Relaxed structures: InGa2Al2As5

The amount of Ge in InGa2Al2As5 was varied, by putting it in place of one As atom (next to 4 Al) in cells of 30 and 10 atoms. In each cell the atoms and the lattice relaxed.

InGa2Al2As5 (R3m), relaxed in PBEsol (GPAW):
{"group": "R3m", "cell": {"a": 4.075, "c": 49.99}, "sites": [["Al", "3a", 0, 0, 0.3977], ["Al", "3a", 0, 0, 0.9993], ["As", "3a", 0, 0, 0.0486], ["As", "3a", 0, 0, 0.2514], ["As", "3a", 0, 0, 0.4466], ["As", "3a", 0, 0, 0.6502], ["As", "3a", 0, 0, 0.8528], ["Ga", "3a", 0, 0, 0.2022], ["Ga", "3a", 0, 0, 0.6008], ["In", "3a", 0, 0, 0.8004]]}

Ge substituting for As (next to 4 Al) in InGa2Al2As5 (R3m), 6.67% Ge, relaxed in PBEsol (GPAW):
30
Lattice="-6.1247 -3.5406 -0.0005 -6.1214 3.5347 0.0022 2.0428 -1.1847 -16.6303" pbc="T T T"
As -6.12 -1.189 -14.191
As -2.038 -1.187 -14.191
Ge -4.079 2.351 -14.181
Al -4.078 -2.381 -13.464
Al -6.107 1.173 -13.464
Al -2.046 1.176 -13.467
As -8.157 -2.369 -10.99
As -4.085 -2.347 -10.986
As -6.136 1.169 -10.986
In -8.175 -0.013 -9.958
In -4.082 0.009 -9.957
In 0.01 -0.009 -9.961
As -6.124 -3.542 -7.337
As -8.167 -0.005 -7.333
As -4.083 0.001 -7.333
Ga -10.206 -1.185 -6.534
Ga -6.123 -1.185 -6.542
Ga -2.041 -1.181 -6.542
As -6.123 -1.188 -4.079
As -2.037 -1.179 -4.079
As -4.084 2.357 -4.072
Ga -4.077 -2.359 -3.281
Ga -6.122 1.168 -3.28
Ga -2.042 1.178 -3.278
As -4.084 -2.363 -0.82
As -6.122 1.176 -0.819
As -2.039 1.176 -0.817
Al -8.163 -0.006 -0.027
Al -4.081 -0.005 -0.028
Al -6.119 3.531 -0.013

Ge substituting for As (next to 4 Al) in InGa2Al2As5 (R3m), 20% Ge, spin-polarized, relaxed in PBEsol (GPAW):
10
Lattice="-4.0587 -0.0007 0.0027 -2.0299 -3.5146 0.0027 2.0181 1.1652 16.9655" pbc="T T T"
Ge 0.001 0.001 2.392
Al -2.024 -1.169 3.363
As -2.038 -1.177 5.815
In -4.067 -2.348 6.888
As -4.07 -2.35 9.506
Ga -0.011 -0.006 10.319
As -0.01 -0.006 12.777
Ga -2.039 -1.177 13.594
As -2.037 -1.176 16.052
Al -4.066 -2.347 16.875
